Crystal record: ScZrCu2 (Pm)

The starting structure is that of CuZr (P2_1/m), with half of the Zr replaced by Sc in one ordered arrangement.

Method
PBEsol: plane-wave DFT (Quantum ESPRESSO), gave the structure
r2SCAN: meta-GGA DFT (GPAW), at the PBEsol geometry

Computing times, on virtual CPUs of a shared server
Method | k-points | One run
PBEsol (Quantum ESPRESSO) | 12×8×7 | 1.7 min on 8 CPUs
r2SCAN (GPAW) | 12×8×7 | not given
One run is the wall time to compute the 4-atom cell from scratch, at fixed geometry with those k-points, plus any analysis of its bands, orbitals and charges, which differs between methods.

The density of states is a broadened average over interpolated bands, and can be 20% or more from the value at the Fermi level itself. The Fermi velocity is from interpolated bands, which at times puts it 10 to 20% too low.

Properties
Property | PBEsol | r2SCAN
Formation energy (eV/atom) | −0.192 | n/a
Volume per atom (Å³) | 16.83 | n/a
Density of states at E_F (states/eV per atom) | 0.78 | 0.65
Mean Fermi velocity (10⁵ m/s) | 2.0 | 2.4

It has no band gap in PBEsol, and the states at the Fermi level are mainly Zr d and Sc d. Local-orbital vdW-DF-C09 in the program SIESTA has no result, as it relaxes the parent to another structure. The machine-learned potential MACE-MPA-0 has no result, as it relaxes the parent to another structure.

Structure
The crystal is monoclinic (Pm). Its primitive cell in extended XYZ format, in Å:
4
Lattice="3.2359 0 -0.3183 0 4.264 0 -2.0235 0 5.0787" pbc="T T T"
Sc 0.559 2.132 1.011
Cu -0.936 2.132 3.318
Cu 2.166 0 1.441
Zr 0.635 0 3.751